Relaxed structures: BaCaHfZrO6

In BaCaHfZrO6, every Ca atom was replaced by Mg, Sn or Pb. Each began in the structure of BaCaHfZrO6, and the atoms and the lattice relaxed within its symmetry.

BaMgHfZrO6 (I-4), unstable to distortion according to a learned potential, relaxed in PBEsol (GPAW):
{"group": "I-4", "cell": {"a": 5.632, "c": 8.248}, "sites": [["Ba", "2b", 0, 0, 0.5], ["Hf", "2c", 0, 0.5, 0.25], ["Mg", "2a", 0, 0, 0], ["O", "4f", 0, 0.5, 0.5001], ["O", "8g", 0.1769, 0.1779, 0.2099], ["Zr", "2d", 0, 0.5, 0.75]]}

BaSnHfZrO6 (I-4), unstable to distortion according to a learned potential, relaxed in PBEsol (GPAW):
{"group": "I-4", "cell": {"a": 5.798, "c": 8.35}, "sites": [["Ba", "2b", 0, 0, 0.5], ["Hf", "2c", 0, 0.5, 0.25], ["O", "4f", 0, 0.5, 0.0002], ["O", "8g", 0.2025, 0.2031, 0.2371], ["Sn", "2a", 0, 0, 0], ["Zr", "2d", 0, 0.5, 0.75]]}

BaPbHfZrO6 (I-4), unstable to distortion according to a learned potential, relaxed in r2SCAN (VASP):
{"group": "I-4", "cell": {"a": 5.851, "c": 8.365}, "sites": [["Ba", "2b", 0, 0, 0.5], ["Hf", "2c", 0, 0.5, 0.25], ["O", "4f", 0, 0.5, 0.0015], ["O", "8g", 0.2121, 0.2151, 0.242], ["Pb", "2a", 0, 0, 0], ["Zr", "2d", 0, 0.5, 0.75]]}
